MnIr4Ge6 (I-42m)

This crystal was derived from MnCo4Ge6 (I-42m) by replacing Co by Ir.

We optimised the atoms and lattice with plane-wave r2SCAN, keeping the symmetry. For comparison we relaxed it with the hybrid HSE06 and PBEsol.

Computing times, on virtual CPUs of a shared AMD EPYC server
Method | k-points | One run
r2SCAN | 7×7×7 | 4.1 min on 1 CPU
PBEsol | 7×7×7 | 2.5 min on 1 CPU
r2SCAN (second run) | 7×7×7 | 2.5 min on 1 CPU
HSE06 | 7×7×7 | 80 s on 16 CPUs
PBEsol+DMFT (w2dynamics) | 6×6×6 | not given
One run is the wall time to compute the 11-atom cell from scratch, at fixed geometry with those k-points, plus any analysis of its bands, orbitals and charges, which differs between methods. DMFT's k-points and times are for primitive cells, which can have fewer atoms, and one run covers its bands and all the iterations of its loop.

The formation energy's elemental references include antiferromagnetic fcc Mn. HSE06 tends to make a metal's bands too wide and its moments too large, so a GGA is often nearer to measurement. The density of states is a broadened average over interpolated bands, and can be 20% or more from the value at the Fermi level itself. Bulk MnIr4Ge6 was computed with parallel spins. At its relaxed geometry under PBEsol, the lower of two antiparallel starts ends about 15 meV per magnetic atom lower, so the moment, gap and stability given are not the ground state's.

Property | r2SCAN | HSE06 | PBEsol
Formation energy (eV/atom) | −0.295 | −0.425 | −0.214
Spin moment per atom (μB) | 0.43 | 0.44 | 0.42
Volume per atom (Å³) | 17.24 | 17.15 | 17.04
Bulk modulus (GPa) | 169 | n/a | 169
Density of states within 0.4 eV of E_F (states/eV per atom) | 0.19 | 0.13 | 0.27
Shear modulus (GPa) | 75 | n/a | 70

It has no band gap in r2SCAN. It has none in HSE06 either. Dynamical mean-field theory (PBEsol+DMFT in w2dynamics; U = 6 eV and J = 0.76 eV on Mn d) describes the paramagnet at 600 K. Such results depend on U and J. The paramagnet is a metal whose carriers scatter strongly off the large moments of Mn, so no mass enhancement is given. It has unscreened d moments of up to 4.2 μB.

At 0 K, PBEsol finds no imaginary vibration at the zone centre, though the machine-learned potential SevenNet-l3i5 finds it unstable, with imaginary vibration at the zone centre (down to 29i cm⁻¹).

The crystal is tetragonal (I-42m). Its primitive cell in extended XYZ format, in Å:
11
Lattice="-3.2375 3.2375 4.5222 3.2375 -3.2375 4.5222 3.2375 3.2375 -4.5222" pbc="T T T"
Mn 0 0 0
Ir 1.248 1.248 3.792
Ir 1.248 -1.248 5.252
Ir 1.989 1.989 -0.73
Ir -1.248 1.248 5.252
Ge 0 3.237 0
Ge 3.237 0 0
Ge 1.004 1.004 6.37
Ge 1.004 -1.004 2.675
Ge 2.234 2.234 1.847
Ge -1.004 1.004 2.675